Tetragonal Be2CdHgTe4 from first principles

The starting structure is that of CdTe (F-43m), with 1/2 of the Cd replaced by Be and 1/4 of the Cd replaced by Hg in one ordered arrangement.

We optimised the atoms and lattice with plane-wave r2SCAN in our DFT code, keeping the symmetry. We then ran the hybrid HSE06 (VASP) on the result.

Computing times, on virtual CPUs of a shared AMD EPYC server
Method | k-points | One run
r2SCAN (our DFT code) | 6×6×6 | 85 s on 1 CPU
LAK (VASP) | 6×6×6 | not given
TASK (VASP) | 6×6×6 | not given
HSE06 (VASP) | 3×3×3 | not given
DD-r2SCANH (VASP) | 3×3×3 | not given
One run is the wall time to compute the 8-atom cell from scratch, at fixed geometry with those k-points, plus any analysis of its bands, orbitals and charges, which differs between methods. One run of DD-r2SCANH (VASP) leaves out the run for its permittivity.

Spin-orbit coupling is left out of the properties listed below, though the crystal holds Hg and Te. For the thermal conductivity, force constants were fitted to randomly displaced supercells, with k-meshes of their own, for the phonons' Boltzmann equation with three-phonon, four-phonon and isotope scattering. The crystal is perfect, ordered and at its 0 K volume, and conduction and scattering by electrons are left out. With r2SCAN or PBEsol, half of about 90 measured crystals came within a fifth and nine in ten within a factor of 2, not counting the softest and most anharmonic, for which no value is given. A random alloy can conduct several times less than an ordered one, and tens of times less if its masses differ widely. A learned potential lacks long-range dipole forces, and is typically 10 to 25% from DFT.

The crystal is tetragonal (I-4). Its primitive cell in extended XYZ format, in Å:
8
Lattice="-3.0818 3.0818 5.9315 3.0818 -3.0818 5.9315 3.0818 3.0818 -5.9315" pbc="T T T"
Be 0 0 0
Be 3.082 0 2.966
Cd 0 3.082 2.966
Te 1.857 -1.548 4.443
Te 1.225 4.63 -1.489
Te 1.548 1.857 7.42
Te 1.534 1.225 1.489
Hg 0 0 5.932

Method | Band gap (eV) | Formation energy (eV/atom) | Volume per atom (Å³) | Mean lattice thermal conductivity at 300 K (W/(m K))
r2SCAN | 1.55 | −0.404 | 28.17 | 2.94
HSE06 | 1.99 | n/a | n/a | n/a

In r2SCAN the gap is direct; the valence edge is mainly Te p; the conduction edge is mainly Hg s and Te p. The machine-learned potential PET-OMat-S+D3(BJ) disagrees on the formation energy, giving −0.258 eV/atom.

At 0 K, r2SCAN finds no imaginary vibration at the zone centre.